Computed properties of Ca3Al4Zn2 (P-62m)

This crystal was built from Ca3Al4Sn2 (P-62m) by replacing Sn by Zn.

Method
Structure relaxed by r2SCAN in our DFT code. Also run on that structure: the hybrid HSE06 (our DFT code). Relaxed separately: PBEsol (our DFT code).

Computing times, on virtual CPUs of a shared AMD EPYC server
Method | k-points | One run
r2SCAN (our DFT code) | 5×5×7 | 48 s on 1 CPU
PBEsol (our DFT code) | 5×5×7 | 25 s on 1 CPU
r2SCAN+rVV10 (VASP) | 5×5×7 | not given
SCAN+rVV10 (VASP) | 5×5×7 | not given
HSE06 (our DFT code) | 5×5×7 | 82 s on 4 CPUs
HISS (our DFT code) | 5×5×7 | 83 s on 4 CPUs
One run is the wall time to compute the 9-atom cell from scratch, at fixed geometry with those k-points, plus any analysis of its bands, orbitals and charges, which differs between methods.

In a related crystal, the density of states at E_F still moved on a denser k-mesh. The resistivity is only the part that phonons cause in a perfect, ordered crystal, by the Boltzmann equation with harmonic phonons and no thermal expansion. In tests, half of 74 compounds measured 1.1 to 2 times r2SCAN's value, or 1.2 to 2.1 times PBEsol's, in part from their defects. A quarter measured more, carbides often several times as much, and a few about a third less than was computed. The mean over directions is the inverse of the mean conductivity, and is near a polycrystal's value. HSE06 tends to make a metal's bands too wide and its moments too large, so a GGA is often nearer to measurement. The density of states is a broadened average over interpolated bands, and can be 20% or more from the value at the Fermi level itself.

Structure
Hexagonal, P-62m (No. 189), with a = 7.283 Å, c = 4.233 Å
Al 1a (0, 0, 0), 3g (0, 0.7588, 1/2)
Ca 3f (0, 0.4211, 0)
Zn 2d (1/3, 2/3, 1/2)

Properties
Property | Method and value
Formation energy (eV/atom) | r2SCAN gives −0.283, PBEsol gives −0.260
Volume per atom (Å³) | r2SCAN gives 21.61, PBEsol gives 21.11
Resistivity from phonons at 300 K (mean over directions), in μΩ cm | r2SCAN gives 24.4, PBEsol gives 24.1
Bulk modulus (GPa) | PBEsol gives 54
Density of states at E_F (states/eV per atom) | r2SCAN gives 0.43, HSE06 gives 0.36, PBEsol gives 0.47
Highest phonon at Γ (cm⁻¹) | PBEsol gives 308

It has no band gap in r2SCAN. It has none in HSE06 or HISS either.

Stability
At 0 K, r2SCAN finds no imaginary vibration in a supercell of 108 atoms.